Tetragonal La2PdPtGe2N2 from first principles

La2PdPtGe2N2 was derived from LaPdGeN (P4/nmm) by replacing 50% of the Pd by Pt in an ordered pattern.

How was it computed?
We optimised the atoms and lattice with plane-wave r2SCAN in VASP, keeping the symmetry. We then ran the hybrid HSE06 (VASP) on the result. For comparison we relaxed it with PBEsol (VASP) and the machine-learned potential PET-OMat-S.

Computing times, on virtual CPUs of a shared Intel Xeon server
Method | k-points | One run
r2SCAN (VASP) | 10×10×5 | not given
r2SCAN (GPAW) | 10×10×5 | 15 min on 8 CPUs
PBEsol (VASP) | 10×10×5 | not given
TM (VASP) | 10×10×5 | not given
LAK (VASP) | 10×10×5 | not given
HSE06 (VASP) | 8×8×4 | not given
PET-OMat-S | n/a | under 1 s on 1 CPU
PBEsol+DMFT (w2dynamics) | 8×8×4 | not given
One run is the wall time to compute the 8-atom cell from scratch, at fixed geometry with those k-points, plus any analysis of its bands, orbitals and charges, which differs between methods. HSE06 (VASP) takes its exact exchange from every second k-point along each axis. DMFT's k-points and times are for primitive cells, which can have fewer atoms, and one run covers its bands and all the iterations of its loop.

HSE06 tends to make a metal's bands too wide and its moments too large, so a GGA is often nearer to measurement. The density of states is a broadened average over interpolated bands, and can be 20% or more from the value at the Fermi level itself. The k-mesh alone can make changes of about 3% in the density of states, so its trend here is hardly resolved.

Where are the atoms?
The crystal is tetragonal (P-4m2). Its primitive cell in POSCAR format:
La2PdPtGe2N2
1.0
2.8331 0 2.8331
2.8331 0 -2.8331
0 8.7823 0
N Ge Pt Pd La
2 2 1 1 2
Direct
0 0.5 0.6194
0.5 0 0.3806
0 0.5 0.8342
0.5 0 0.1658
0 0 0
0.5 0.5 0
0 0.5 0.3509
0.5 0 0.6491

What does the calculation predict?
Method | Formation energy (eV/atom) | Volume per atom (Å³) | Bulk modulus (GPa) | Density of states at E_F (states/eV per atom)
r2SCAN | −1.085 | 17.62 | n/a | 0.39
HSE06 | n/a | n/a | n/a | 0.30
PBEsol | −1.020 | 17.17 | n/a | 0.38
PET-OMat-S | −0.969 | 17.83 | 121 | n/a

It has no band gap in r2SCAN. It has none in HSE06 either. Dynamical mean-field theory (PBEsol+DMFT in w2dynamics; U = 5.2 eV and J = 0.7 eV on Pd d; a static U of 6 eV on N p; no 4f states) describes the paramagnet at 600 K. Such results depend on U and J, and some true Mott insulators stay metals. The paramagnet is a Fermi liquid. It has a mass enhancement of 1.0 and no large unscreened d moment.

What is known of its stability?
At 0 K, PET-OMat-S finds no imaginary vibration in a supercell of 32 atoms.